Relaxed structures: Au4GeSb3

In Au4GeSb3, one Au atom in 16 (next to 6 Sb) was replaced by Ni or In. All runs used one cell of 32 atoms, in which the atoms and the lattice relaxed.

Au4GeSb3 (Pm-3m), relaxed in r2SCAN+rVV10:
{"group": "Pm-3m", "cell": {"a": 5.604}, "sites": [["Au", "1a", 0, 0, 0], ["Au", "3c", 0, 0.5, 0.5], ["Ge", "1b", 0.5, 0.5, 0.5], ["Sb", "3d", 0, 0, 0.5]]}

Au4GeSb3 (Pm-3m), relaxed in HISS:
{"group": "Pm-3m", "cell": {"a": 5.619}, "sites": [["Au", "1a", 0, 0, 0], ["Au", "3c", 0, 0.5, 0.5], ["Ge", "1b", 0.5, 0.5, 0.5], ["Sb", "3d", 0, 0, 0.5]]}

Ni substituting for Au (next to 6 Sb) in Au4GeSb3 (Pm-3m), 1 in 16, relaxed in r2SCAN:
{"group": "Im-3m", "cell": {"a": 11.222}, "sites": [["Au", "6b", 0, 0, 0.5], ["Au", "24h", 0, 0.2503, 0.2503], ["Ge", "8c", 0.25, 0.25, 0.25], ["Ni", "2a", 0, 0, 0], ["Sb", "12d", 0, 0.25, 0.5], ["Sb", "12e", 0, 0, 0.2255]]}

Ni substituting for Au (next to 6 Sb) in Au4GeSb3 (Pm-3m), 1 in 16, relaxed in PBEsol:
{"group": "Im-3m", "cell": {"a": 11.133}, "sites": [["Au", "6b", 0, 0, 0.5], ["Au", "24h", 0, 0.2504, 0.2504], ["Ge", "8c", 0.25, 0.25, 0.25], ["Ni", "2a", 0, 0, 0], ["Sb", "12d", 0, 0.25, 0.5], ["Sb", "12e", 0, 0, 0.2273]]}

Ni substituting for Au (next to 6 Sb) in Au4GeSb3 (Pm-3m), 1 in 16, relaxed in r2SCAN+rVV10:
{"group": "Im-3m", "cell": {"a": 11.16}, "sites": [["Au", "6b", 0, 0, 0.5], ["Au", "24h", 0, 0.2503, 0.2503], ["Ge", "8c", 0.25, 0.25, 0.25], ["Ni", "2a", 0, 0, 0], ["Sb", "12d", 0, 0.25, 0.5], ["Sb", "12e", 0, 0, 0.2265]]}

Ni substituting for Au (next to 6 Sb) in Au4GeSb3 (Pm-3m), 1 in 16, relaxed in HSE06:
{"group": "Im-3m", "cell": {"a": 11.219}, "sites": [["Au", "6b", 0, 0, 0.5], ["Au", "24h", 0, 0.2502, 0.2502], ["Ge", "8c", 0.25, 0.25, 0.25], ["Ni", "2a", 0, 0, 0], ["Sb", "12d", 0, 0.25, 0.5], ["Sb", "12e", 0, 0, 0.2237]]}

Ni substituting for Au (next to 6 Sb) in Au4GeSb3 (Pm-3m), 1 in 16, relaxed in HISS:
{"group": "Im-3m", "cell": {"a": 11.194}, "sites": [["Au", "6b", 0, 0, 0.5], ["Au", "24h", 0, 0.2501, 0.2501], ["Ge", "8c", 0.25, 0.25, 0.25], ["Ni", "2a", 0, 0, 0], ["Sb", "12d", 0, 0.25, 0.5], ["Sb", "12e", 0, 0, 0.2224]]}

In substituting for Au (next to 6 Sb) in Au4GeSb3 (Pm-3m), 1 in 16, relaxed in r2SCAN:
{"group": "Im-3m", "cell": {"a": 11.324}, "sites": [["Au", "6b", 0, 0, 0.5], ["Au", "24h", 0, 0.2494, 0.2494], ["Ge", "8c", 0.25, 0.25, 0.25], ["In", "2a", 0, 0, 0], ["Sb", "12d", 0, 0.25, 0.5], ["Sb", "12e", 0, 0, 0.2629]]}

In substituting for Au (next to 6 Sb) in Au4GeSb3 (Pm-3m), 1 in 16, relaxed in PBEsol:
{"group": "Im-3m", "cell": {"a": 11.234}, "sites": [["Au", "6b", 0, 0, 0.5], ["Au", "24h", 0, 0.2491, 0.2491], ["Ge", "8c", 0.25, 0.25, 0.25], ["In", "2a", 0, 0, 0], ["Sb", "12d", 0, 0.25, 0.5], ["Sb", "12e", 0, 0, 0.2626]]}

In substituting for Au (next to 6 Sb) in Au4GeSb3 (Pm-3m), 1 in 16, relaxed in r2SCAN+rVV10:
{"group": "Im-3m", "cell": {"a": 11.262}, "sites": [["Au", "6b", 0, 0, 0.5], ["Au", "24h", 0, 0.2494, 0.2494], ["Ge", "8c", 0.25, 0.25, 0.25], ["In", "2a", 0, 0, 0], ["Sb", "12d", 0, 0.25, 0.5], ["Sb", "12e", 0, 0, 0.2623]]}

In substituting for Au (next to 6 Sb) in Au4GeSb3 (Pm-3m), 1 in 16, relaxed in HSE06:
{"group": "Im-3m", "cell": {"a": 11.318}, "sites": [["Au", "6b", 0, 0, 0.5], ["Au", "24h", 0, 0.2488, 0.2488], ["Ge", "8c", 0.25, 0.25, 0.25], ["In", "2a", 0, 0, 0], ["Sb", "12d", 0, 0.25, 0.5], ["Sb", "12e", 0, 0, 0.2644]]}

In substituting for Au (next to 6 Sb) in Au4GeSb3 (Pm-3m), 1 in 16, relaxed in HISS:
{"group": "Im-3m", "cell": {"a": 11.294}, "sites": [["Au", "6b", 0, 0, 0.5], ["Au", "24h", 0, 0.2488, 0.2488], ["Ge", "8c", 0.25, 0.25, 0.25], ["In", "2a", 0, 0, 0], ["Sb", "12d", 0, 0.25, 0.5], ["Sb", "12e", 0, 0, 0.2647]]}
